Relaxed structures: Bi4Se3

The amount of Pb in Bi4Se3 was varied, by putting it in place of one Bi atom (next to 6 Se) in cells of 28 and 7 atoms. In each cell the atoms and the lattice relaxed.

Pb substituting for Bi (next to 6 Se) in Bi4Se3 (R-3m), 6.25% Pb, relaxed in rev-vdW-DF2 (VASP):
{"group": "R3m", "cell": {"a": 8.552, "c": 40.696}, "sites": [["Bi", "3a", 0, 0, 0.3551], ["Bi", "3a", 0, 0, 0.6448], ["Bi", "3a", 0, 0, 0.7881], ["Bi", "9b", 0.0002, 0.5001, 0.7873], ["Bi", "9b", 0.0003, 0.5001, 0.6449], ["Bi", "9b", 0.0006, 0.5003, 0.3553], ["Bi", "9b", 0.003, 0.5015, 0.2132], ["Pb", "3a", 0, 0, 0.2124], ["Se", "3a", 0, 0, 0.0825], ["Se", "3a", 0, 0, 0.4999], ["Se", "3a", 0, 0, 0.9174], ["Se", "9b", 0.0033, 0.5016, 0.0825], ["Se", "9b", 0.006, 0.503, 0.4988], ["Se", "9b", 0.1712, 0.3424, 0.2513]]}

Pb substituting for Bi (next to 6 Se) in Bi4Se3 (R-3m), 25% Pb, relaxed in rev-vdW-DF2 (VASP) (doubtful):
7
Lattice="-2.0978 3.6334 0 2.0978 3.6334 0 -2.0978 -1.2111 -13.8614" pbc="T T T"
Se 0 2.422 -13.733
Bi -2.098 3.633 -11.962
Se -2.098 1.211 -10.294
Bi 0 2.422 -7.885
Bi -2.098 3.633 -5.934
Se 0 4.845 -3.643
Pb 0 2.422 -1.993
